Sc4P3Se (I4/mmm)

This crystal was modelled from Y4P3Se (I4/mmm) by replacing Y by Sc.

Method
Our DFT code relaxed the cell in r2SCAN, with our DFT code's soft PAW datasets, plane waves to 500 eV, Gaussian smearing of 0.1 eV. A copy was also relaxed with PBEsol (our DFT code) and the machine-learned potential SevenNet-0.

Computing times, on virtual CPUs of a shared AMD EPYC server
Method | k-points | One run
r2SCAN (our DFT code) | 9×9×9 | 45 s on 1 CPU
PBEsol (our DFT code) | 9×9×9 | 31 s on 1 CPU
LAK (VASP) | 9×9×9 | not given
HSE06 (our DFT code) | 7×7×7 | 52 s on 6 CPUs
HSE12s (our DFT code) | 7×7×7 | 53 s on 6 CPUs
SevenNet-0 | n/a | under 1 s on 1 CPU
One run is the wall time to compute the 8-atom cell from scratch, at fixed geometry with those k-points, plus any analysis of its bands, orbitals and charges, which differs between methods.

The formation energy's elemental references include orthorhombic P. The resistivity is only the part that phonons cause in a perfect, ordered crystal, by the Boltzmann equation with harmonic phonons and no thermal expansion. In tests, half of 74 compounds measured 1.1 to 2 times r2SCAN's value, or 1.2 to 2.1 times PBEsol's, in part from their defects. A quarter measured more, carbides often several times as much, and a few about a third less than was computed. The mean over directions is the inverse of the mean conductivity, and is near a polycrystal's value.

Structure
The crystal is tetragonal (I4/mmm). Its primitive cell in POSCAR format:
Sc4P3Se
1.0
-2.6736 2.6736 5.3505
2.6736 -2.6736 5.3505
2.6736 2.6736 -5.3505
P Se Sc
3 1 4
Direct
0 0 0
0.75 0.25 0.5
0.25 0.75 0.5
0.5 0.5 0
0.5 0 0.5
0 0.5 0.5
0.2419 0.2419 0
0.7581 0.7581 0

Properties
Property | r2SCAN | PBEsol | SevenNet-0
Formation energy (eV/atom) | −1.800 | −1.643 | −1.580
Volume per atom (Å³) | 19.12 | 18.43 | 19.31
Resistivity from phonons at 300 K (mean over directions), in μΩ cm | 15.0 | 14.4 | n/a
Bulk modulus (GPa) | n/a | 102 | 87

It has no band gap in r2SCAN, and the states at the Fermi level are mainly Sc d. It has none in HSE06 or HSE12s either. GAM in the program VASP disagrees on the formation energy, giving −0.989 eV/atom.

Stability
At 0 K, r2SCAN finds no imaginary vibration in a supercell of 64 atoms.